Orthorhombic Sc2InB3N6 from first principles

Sc2InB3N6 was built from Sc2InGa3N6 (Amm2; itself made from ScN by substitution) by replacing Ga by B.

The geometry is from PBE (VASP, 520 eV cutoff) under symmetry constraints. Values from the machine-learned potential PET-MAD-S 1.6 follow a separate relaxation.

Computing times, on virtual CPUs of a shared server
Method | k-points | One run
PBE (VASP) | 8×8×8 | 4 min on 2 CPUs
PET-MAD-S 1.6 | n/a | under 1 s on 1 CPU
One run is the wall time to compute the 12-atom cell from scratch, at fixed geometry with those k-points, plus any analysis of its bands, orbitals and charges, which differs between methods.

The cell's proportions changed by 34% as it relaxed. A machine-learned potential finds that this structure, once disturbed, distorts and gains at least 691 meV per atom. The density of states is a broadened average over interpolated bands, and can be 20% or more from the value at the Fermi level itself.

Orthorhombic, Amm2 (No. 38), with a = 4.520 Å, b = 5.179 Å, c = 11.268 Å
N 2b (1/2, 0, 0.3288), 2a (0, 0, 0.7895), 2b (1/2, 0, 0.7010), 2a (0, 0, 0.5367), 2a (0, 0, 0.1563), 2b (1/2, 0, 0.9467)
Sc 2a (0, 0, 0.9862), 2b (1/2, 0, 0.5239)
B 2b (1/2, 0, 0.2079), 2b (1/2, 0, 0.8235), 2a (0, 0, 0.6652)
In 2a (0, 0, 0.3344)

At 0 K, PET-MAD-S 1.6 finds it unstable, with imaginary vibration at the zone centre (down to 572i cm⁻¹).

Property | PBE | PET-MAD-S 1.6
Formation energy (eV/atom) | −0.080 | −0.253
Volume per atom (Å³) | 10.99 | 10.38
Density of states within 0.4 eV of E_F (states/eV per atom) | 0.18 | n/a

It has no band gap in PBE.